BaPdBi2 (Cmcm)

This crystal was modelled from BaPdSb2 (Cmcm) by replacing Sb by Bi.

How was it computed?
r2SCAN: meta-GGA DFT (our DFT code), gave the structure
PBEsol: plane-wave DFT (our DFT code), relaxed for itself
PET-MAD-S 1.6: machine-learned potential, relaxed for itself
HISS: hybrid DFT (our DFT code), relaxed for itself

Computing times, on virtual CPUs of a shared AMD EPYC server
Method | k-points | One run
r2SCAN (our DFT code) | 8×8×8 | 2 min on 2 CPUs
r2SCAN (VASP) | 8×8×8 | not given
PBEsol (our DFT code) | 8×8×8 | 2 min on 1 CPU
r2SCAN+SOC (our DFT code) | 8×8×8 | 2.7 min on 6 CPUs
TM (VASP) | 8×8×8 | not given
HISS (our DFT code) | 7×7×7 | 69 s on 12 CPUs
HSE06 (our DFT code) | 7×7×7 | 61 s on 12 CPUs
PET-MAD-S 1.6 | n/a | under 1 s on 1 CPU
One run is the wall time to compute the 8-atom cell from scratch, at fixed geometry with those k-points, plus any analysis of its bands, orbitals and charges, which differs between methods.

HISS tends to make a metal's bands too wide and its moments too large, so a GGA is often nearer to measurement. HISS is a doubly range-separated hybrid on PBE, with exact exchange only at middle range. The density of states is a broadened average over interpolated bands, and can be 20% or more from the value at the Fermi level itself.

Where are the atoms?
The crystal is orthorhombic (Cmcm). Its primitive cell in fractional coordinates:
a, b, c = 5.072, 5.123, 9.922 Å; α, β, γ = 90°, 75.19°, 90°
Pd 0.3117 0.75 0.3767
Pd 0.6883 0.25 0.6233
Bi 0.4543 0.75 0.0913
Bi 0.5457 0.25 0.9087
Bi 0.7488 0.75 0.5024
Bi 0.2512 0.25 0.4976
Ba 0.1073 0.75 0.7853
Ba 0.8927 0.25 0.2147

What does the calculation predict?
Formation energy (eV/atom): r2SCAN gives −0.755, PBEsol gives −0.693, PET-MAD-S 1.6 gives −0.783
Volume per atom (Å³): r2SCAN gives 31.16, PBEsol gives 30.03, PET-MAD-S 1.6 gives 31.12, HISS gives 30.61
Bulk modulus (GPa): PBEsol gives 55, PET-MAD-S 1.6 gives 51
Density of states at E_F (states/eV per atom): r2SCAN gives 0.33, PBEsol gives 0.35, HISS gives 0.30
Shear modulus (GPa): PBEsol gives 20, PET-MAD-S 1.6 gives 17
Debye temperature from elasticity (K): PBEsol gives 160, PET-MAD-S 1.6 gives 148

It has no band gap in r2SCAN. It has none in HISS or HSE06 either.

What is known of its stability?
At 0 K, PBEsol finds no imaginary vibration at the zone centre.